Relaxed structures: ZrAl3

One point defect at a time was put into ZrAl3: Al vacancy (site 3 of 3); Al-on-Zr antisite; C interstitial. The perfect cell has 40 atoms. Its lattice was held, and the atoms relaxed.

ZrAl3 (I4/mmm), relaxed in r2SCAN+D3(BJ)-ATM:
{"group": "I4/mmm", "cell": {"a": 3.985, "c": 17.155}, "sites": [["Al", "4c", 0, 0.5, 0], ["Al", "4d", 0, 0.5, 0.25], ["Al", "4e", 0, 0, 0.3741], ["Zr", "4e", 0, 0, 0.1188]]}

A neutral Al vacancy (site 3 of 3) in ZrAl3 (I4/mmm), 40-atom cell, relaxed in r2SCAN:
{"group": "I4", "cell": {"a": 8.944, "c": 17.234}, "sites": [["Al", "2a", 0, 0, 0.9713], ["Al", "4b", 0, 0.5, 0.1005], ["Al", "4b", 0, 0.5, 0.35], ["Al", "8c", 0.0993, 0.1981, 0.1016], ["Al", "8c", 0.0995, 0.1997, 0.3489], ["Al", "8c", 0.0997, 0.2004, 0.6004], ["Al", "8c", 0.1002, 0.7001, 0.474], ["Al", "8c", 0.1002, 0.2004, 0.8498], ["Al", "8c", 0.1033, 0.6988, 0.7255], ["Zr", "2a", 0, 0, 0.481], ["Zr", "2a", 0, 0, 0.7186], ["Zr", "8c", 0.0999, 0.7005, 0.982], ["Zr", "8c", 0.1005, 0.6971, 0.2185]]}

A neutral Al vacancy (site 3 of 3) in ZrAl3 (I4/mmm), 40-atom cell, relaxed in PBEsol:
{"group": "I4", "cell": {"a": 8.91, "c": 17.182}, "sites": [["Al", "2a", 0, 0, 0.772], ["Al", "4b", 0, 0.5, 0.15], ["Al", "4b", 0, 0.5, 0.4005], ["Al", "8c", 0.099, 0.1976, 0.9019], ["Al", "8c", 0.0991, 0.1989, 0.1484], ["Al", "8c", 0.1, 0.2004, 0.4004], ["Al", "8c", 0.1002, 0.7002, 0.2742], ["Al", "8c", 0.1004, 0.2003, 0.6498], ["Al", "8c", 0.103, 0.6988, 0.5253], ["Zr", "2a", 0, 0, 0.2811], ["Zr", "2a", 0, 0, 0.5186], ["Zr", "8c", 0.0999, 0.7005, 0.782], ["Zr", "8c", 0.1006, 0.6971, 0.0186]]}

A neutral Al vacancy (site 3 of 3) in ZrAl3 (I4/mmm), 40-atom cell, relaxed in r2SCAN+D3(BJ)-ATM:
{"group": "I4", "cell": {"a": 8.91, "c": 17.155}, "sites": [["Al", "2a", 0, 0, 0.7712], ["Al", "4b", 0, 0.5, 0.15], ["Al", "4b", 0, 0.5, 0.4005], ["Al", "8c", 0.0992, 0.1981, 0.9016], ["Al", "8c", 0.0994, 0.1995, 0.1489], ["Al", "8c", 0.0998, 0.2004, 0.4004], ["Al", "8c", 0.1002, 0.7001, 0.2738], ["Al", "8c", 0.1003, 0.2004, 0.6498], ["Al", "8c", 0.1031, 0.6988, 0.5257], ["Zr", "2a", 0, 0, 0.281], ["Zr", "2a", 0, 0, 0.5187], ["Zr", "8c", 0.0999, 0.7004, 0.782], ["Zr", "8c", 0.1005, 0.6974, 0.0186]]}

A neutral Al-on-Zr antisite in ZrAl3 (I4/mmm), 40-atom cell, relaxed in r2SCAN:
{"group": "I4", "cell": {"a": 8.944, "c": 17.234}, "sites": [["Al", "2a", 0, 0, 0.2261], ["Al", "2a", 0, 0, 0.4673], ["Al", "2a", 0, 0, 0.9749], ["Al", "4b", 0, 0.5, 0.0998], ["Al", "4b", 0, 0.5, 0.3512], ["Al", "8c", 0.0967, 0.1933, 0.5981], ["Al", "8c", 0.0981, 0.7049, 0.4758], ["Al", "8c", 0.0984, 0.2011, 0.8509], ["Al", "8c", 0.0993, 0.7019, 0.725], ["Al", "8c", 0.1017, 0.2002, 0.1006], ["Al", "8c", 0.1022, 0.2035, 0.35], ["Zr", "2a", 0, 0, 0.7211], ["Zr", "8c", 0.098, 0.7003, 0.2198], ["Zr", "8c", 0.0994, 0.7011, 0.982]]}

A neutral Al-on-Zr antisite in ZrAl3 (I4/mmm), 40-atom cell, relaxed in PBEsol:
{"group": "I4", "cell": {"a": 8.91, "c": 17.182}, "sites": [["Al", "2a", 0, 0, 0.0263], ["Al", "2a", 0, 0, 0.267], ["Al", "2a", 0, 0, 0.7752], ["Al", "4b", 0, 0.5, 0.1512], ["Al", "4b", 0, 0.5, 0.3999], ["Al", "8c", 0.0971, 0.1938, 0.3984], ["Al", "8c", 0.098, 0.2012, 0.6509], ["Al", "8c", 0.0982, 0.7042, 0.2759], ["Al", "8c", 0.0993, 0.7019, 0.5247], ["Al", "8c", 0.1015, 0.2001, 0.9007], ["Al", "8c", 0.1027, 0.2042, 0.1496], ["Zr", "2a", 0, 0, 0.521], ["Zr", "8c", 0.0979, 0.7004, 0.0199], ["Zr", "8c", 0.0996, 0.7012, 0.782]]}

A neutral Al-on-Zr antisite in ZrAl3 (I4/mmm), 40-atom cell, relaxed in r2SCAN+D3(BJ)-ATM:
{"group": "I4", "cell": {"a": 8.91, "c": 17.155}, "sites": [["Al", "2a", 0, 0, 0.0262], ["Al", "2a", 0, 0, 0.2676], ["Al", "2a", 0, 0, 0.7748], ["Al", "4b", 0, 0.5, 0.1512], ["Al", "4b", 0, 0.5, 0.3998], ["Al", "8c", 0.0967, 0.1933, 0.3981], ["Al", "8c", 0.0981, 0.7049, 0.2756], ["Al", "8c", 0.0985, 0.2011, 0.6509], ["Al", "8c", 0.0993, 0.7019, 0.5251], ["Al", "8c", 0.1017, 0.2003, 0.9006], ["Al", "8c", 0.1021, 0.2033, 0.1501], ["Zr", "2a", 0, 0, 0.5211], ["Zr", "8c", 0.0981, 0.7004, 0.0198], ["Zr", "8c", 0.0993, 0.701, 0.7819]]}

A neutral C interstitial in ZrAl3 (I4/mmm), 40-atom cell, relaxed in r2SCAN:
41
Lattice="-7.9997 3.9998 0 3.9998 7.9997 0 5.9998 1.9999 -8.6171" pbc="T T T"
Al 1.976 4.011 -8.608
Al 5.951 4 -8.596
Al -0.062 5.973 -8.606
Al 3.964 6.027 -8.606
Al 7.915 5.993 -8.564
Al 1.926 7.988 -8.608
Al 5.969 7.999 -8.599
Al 7.986 10.006 -8.564
Al 1.933 12 -8.599
Zr 1.951 6 -6.578
Zr 1.962 10 -6.577
Zr 5.94 9.999 -6.577
Al -0.049 4.008 -6.467
Zr -2.044 6.013 -6.52
Zr 5.946 5.987 -6.52
Al 3.952 7.992 -6.467
Al 3.935 3.995 -6.446
Al -0.033 8.004 -6.446
Al -0.049 12 -6.429
Al -2.032 4.01 -4.304
Al 1.925 3.982 -4.33
Al -4.1 5.972 -4.321
Al 0.004 5.994 -4.328
Al 3.899 6.005 -4.328
Al -2.049 8 -4.323
Al 1.977 8.018 -4.33
Al 5.934 7.989 -4.304
Al 0.002 10.027 -4.321
Al 3.951 10 -4.321
Al -2.04 5.988 -2.171
C -2.049 8 -2.187
Al -2.057 10.011 -2.171
Al 1.898 1.933 -2.146
Zr -4.049 4 -2.051
Al 1.951 6 -2.131
Zr -4.2 7.965 -2.058
Zr 0.103 8.034 -2.058
Al 2.004 10.066 -2.146
Zr -0.02 4.015 -2.048
Zr 3.922 7.985 -2.048
Al -2.049 8 -0.054

A neutral C interstitial in ZrAl3 (I4/mmm), 40-atom cell, relaxed in PBEsol:
41
Lattice="-7.9697 3.9849 0 3.9848 7.9697 0 5.9773 1.9924 -8.5909" pbc="T T T"
Al 1.967 3.996 -8.582
Al 5.929 3.985 -8.57
Al -0.061 5.955 -8.578
Al 3.949 5.999 -8.578
Al 1.921 7.959 -8.582
Al 5.946 7.97 -8.574
Al 1.927 11.955 -8.574
Al 7.887 5.971 -8.541
Al 7.955 9.968 -8.541
Zr 1.944 5.977 -6.557
Zr 1.955 9.963 -6.557
Zr 5.917 9.962 -6.557
Zr -2.036 5.99 -6.501
Zr 5.924 5.965 -6.501
Al -0.049 3.993 -6.447
Al 3.92 3.981 -6.431
Al -0.033 7.974 -6.431
Al 3.937 7.961 -6.447
Al -0.049 11.955 -6.417
Al -2.025 3.993 -4.293
Al 1.919 3.967 -4.314
Al -4.081 5.951 -4.307
Al 0.001 5.973 -4.313
Al 3.887 5.982 -4.313
Al -2.041 7.97 -4.315
Al 1.969 7.987 -4.314
Al 5.912 7.962 -4.293
Al -0.001 9.988 -4.307
Al 3.936 9.962 -4.307
Al -2.033 5.958 -2.16
C -2.041 7.97 -2.181
Al -2.049 9.982 -2.16
Al 1.892 1.929 -2.136
Al 1.944 5.977 -2.122
Zr -4.183 7.936 -2.052
Zr 0.101 8.003 -2.052
Al 1.995 10.026 -2.136
Zr -4.033 3.985 -2.045
Zr -0.022 3.999 -2.041
Zr 3.909 7.956 -2.041
Al -2.041 7.97 -0.05

A neutral C interstitial in ZrAl3 (I4/mmm), 40-atom cell, relaxed in r2SCAN+D3(BJ)-ATM:
41
Lattice="-7.9697 3.9849 0 3.9849 7.9697 0 5.9773 1.9924 -8.5773" pbc="T T T"
Al 1.969 3.996 -8.568
Al 5.929 3.985 -8.556
Al -0.062 5.95 -8.567
Al 3.949 6.005 -8.567
Al 1.918 7.958 -8.568
Al 5.947 7.97 -8.559
Al 1.925 11.955 -8.559
Al 7.885 5.971 -8.524
Al 7.957 9.969 -8.524
Zr -2.036 5.99 -6.489
Zr 1.944 5.977 -6.547
Zr 5.924 5.964 -6.489
Zr 1.955 9.963 -6.547
Zr 5.918 9.961 -6.547
Al -0.049 3.992 -6.436
Al 3.921 3.98 -6.414
Al -0.033 7.974 -6.414
Al 3.937 7.962 -6.436
Al -0.049 11.955 -6.398
Al -2.024 3.995 -4.285
Al 1.918 3.967 -4.31
Al -4.084 5.95 -4.301
Al 0.004 5.972 -4.307
Al 3.884 5.982 -4.307
Al -2.041 7.97 -4.305
Al 1.97 7.988 -4.31
Al 5.911 7.959 -4.285
Al 0.002 9.99 -4.301
Al 3.936 9.962 -4.301
Al -2.032 5.964 -2.163
C -2.041 7.97 -2.178
Al -2.05 9.976 -2.163
Al 1.891 1.926 -2.139
Al 1.944 5.977 -2.124
Al 1.997 10.029 -2.139
Zr -4.033 3.985 -2.042
Zr -0.019 3.999 -2.039
Zr -4.186 7.935 -2.048
Zr 0.104 8.004 -2.048
Zr 3.907 7.955 -2.039
Al -2.041 7.97 -0.052
